Relaxed structures: IrRh2

In IrRh2, every Ir atom was replaced by Ni, Cu or Pd. Each began in the structure of IrRh2, and the atoms and the lattice relaxed within its symmetry.

IrRh2 (I4/mmm), relaxed in r2SCAN (our DFT code):
{"group": "I4/mmm", "cell": {"a": 2.697, "c": 11.457}, "sites": [["Ir", "2a", 0, 0, 0], ["Rh", "4e", 0, 0, 0.3351]]}

IrRh2 (I4/mmm), relaxed in PBEsol (our DFT code):
{"group": "I4/mmm", "cell": {"a": 2.684, "c": 11.397}, "sites": [["Ir", "2a", 0, 0, 0], ["Rh", "4e", 0, 0, 0.3349]]}

IrRh2 (I4/mmm), relaxed in LDA (VASP):
{"group": "I4/mmm", "cell": {"a": 2.672, "c": 11.336}, "sites": [["Ir", "2a", 0, 0, 0], ["Rh", "4e", 0, 0, 0.3344]]}

IrRh2 (I4/mmm), relaxed in TM (VASP):
{"group": "I4/mmm", "cell": {"a": 2.694, "c": 11.448}, "sites": [["Ir", "2a", 0, 0, 0], ["Rh", "4e", 0, 0, 0.3349]]}

IrRh2 (I4/mmm), relaxed in MS2 (VASP):
{"group": "I4/mmm", "cell": {"a": 2.679, "c": 11.39}, "sites": [["Ir", "2a", 0, 0, 0], ["Rh", "4e", 0, 0, 0.3349]]}

IrRh2 (I4/mmm), relaxed in HSE06 (our DFT code):
{"group": "I4/mmm", "cell": {"a": 2.683, "c": 11.38}, "sites": [["Ir", "2a", 0, 0, 0], ["Rh", "4e", 0, 0, 0.3357]]}

NiRh2 (I4/mmm), relaxed in r2SCAN (our DFT code):
{"group": "I4/mmm", "cell": {"a": 2.666, "c": 10.717}, "sites": [["Ni", "2a", 0, 0, 0], ["Rh", "4e", 0, 0, 0.3387]]}

NiRh2 (I4/mmm), relaxed in HSE06 (our DFT code):
{"group": "I4/mmm", "cell": {"a": 2.67, "c": 10.577}, "sites": [["Ni", "2a", 0, 0, 0], ["Rh", "4e", 0, 0, 0.3384]]}

PdRh2 (I4/mmm), relaxed in LDA (VASP):
{"group": "I4/mmm", "cell": {"a": 2.674, "c": 11.384}, "sites": [["Pd", "2a", 0, 0, 0], ["Rh", "4e", 0, 0, 0.3289]]}

PdRh2 (I4/mmm), relaxed in TM (VASP):
{"group": "I4/mmm", "cell": {"a": 2.709, "c": 11.506}, "sites": [["Pd", "2a", 0, 0, 0], ["Rh", "4e", 0, 0, 0.3293]]}

PdRh2 (I4/mmm), relaxed in MS2 (VASP):
{"group": "I4/mmm", "cell": {"a": 2.695, "c": 11.449}, "sites": [["Pd", "2a", 0, 0, 0], ["Rh", "4e", 0, 0, 0.3285]]}

NiRh2 (I4/mmm), held on the lattice of IrRh2, spin-polarized, relaxed in r2SCAN (our DFT code):
{"group": "I4/mmm", "cell": {"a": 2.697, "c": 11.457}, "sites": [["Ni", "2a", 0, 0, 0], ["Rh", "4e", 0, 0, 0.3375]]}

NiRh2 (I4/mmm), held on the lattice of IrRh2, spin-polarized, relaxed in PBEsol (our DFT code):
{"group": "I4/mmm", "cell": {"a": 2.684, "c": 11.397}, "sites": [["Ni", "2a", 0, 0, 0], ["Rh", "4e", 0, 0, 0.335]]}

NiRh2 (I4/mmm), held on the lattice of IrRh2, spin-polarized, relaxed in HSE06 (our DFT code):
{"group": "I4/mmm", "cell": {"a": 2.683, "c": 11.381}, "sites": [["Ni", "2a", 0, 0, 0], ["Rh", "4e", 0, 0, 0.3358]]}
